Cr2CuC (Pmmn)

Cr2CuC was derived from Cr2AuN (P21/m) by replacing Au by Cu, then replacing N by C.

PBEsol: plane-wave DFT (our DFT code), gave the structure
HSE06: hybrid DFT (our DFT code), at the PBEsol geometry
PET-OMat-S: machine-learned potential, relaxed for itself
r2SCAN: meta-GGA DFT (GPAW), at the PBEsol geometry

Computing times, on virtual CPUs of a shared AMD EPYC server
Method | k-points | One run
PBEsol (our DFT code) | 14×10×5 | 55 s on 1 CPU
r2SCAN-L (VASP) | 14×10×5 | not given
r2SCAN (GPAW) | 14×10×5 | not given
HSE06 (our DFT code) | 11×8×4 | 1.8 min on 4 CPUs
HSE06 (VASP) | 12×8×4 | not given
PET-OMat-S | n/a | under 1 s on 1 CPU
PBEsol+DMFT (w2dynamics) | 12×10×4 | not given
One run is the wall time to compute the 8-atom cell from scratch, at fixed geometry with those k-points, plus any analysis of its bands, orbitals and charges, which differs between methods. HSE06 (VASP) takes its exact exchange from every second k-point along each axis. DMFT's k-points and times are for primitive cells, which can have fewer atoms, and one run covers its bands and all the iterations of its loop.

A machine-learned potential finds that this structure, once disturbed, distorts and gains at least 32 meV per atom. The properties listed below are for a state with no moment on Cr. The formation energy's elemental references include diamond-cubic C. HSE06 tends to make a metal's bands too wide and its moments too large, so a GGA is often nearer to measurement. The density of states is a broadened average over interpolated bands, and can be 20% or more from the value at the Fermi level itself. A review of the runs doubts the density of states, as the average over energy may be far from the value at the Fermi level itself, and can even change the other way.

The crystal is orthorhombic (Pmmn). Its primitive cell in extended XYZ format, in Å:
8
Lattice="2.727 0 0.0176 0 3.8813 0 -0.0498 0 7.7343" pbc="T T T"
C 2 0.97 6.98
C 0.677 2.911 0.772
Cr 0.678 0.97 0.631
Cr 2 2.911 7.121
Cr 0.645 0.97 5.685
Cr 2.032 2.911 2.067
Cu 0.661 0.97 3.252
Cu 2.016 2.911 4.5

Formation energy (eV/atom): PBEsol gives 0.060, PET-OMat-S gives 0.070
Volume per atom (Å³): PBEsol gives 10.23, PET-OMat-S gives 10.81
Bulk modulus (GPa): PET-OMat-S gives 144
Density of states within 0.4 eV of E_F (states/eV per atom): PBEsol gives 0.90, HSE06 gives 0.46, r2SCAN gives 0.81

It has no band gap in PBEsol, and the states at the Fermi level are mainly Cr d. It has none in HSE06 either. Dynamical mean-field theory (PBEsol+DMFT in w2dynamics; U = 5.7 eV and J = 0.7 eV on Cr d) describes the paramagnet at 600 K. Such results depend on U and J. The paramagnet is a Fermi liquid. It has a mass enhancement of 1.6 and unscreened d moments of up to 0.8 μB.

At 0 K, PBEsol finds almost no stiffness against one strain. In PBEsol it is unstable against its elements.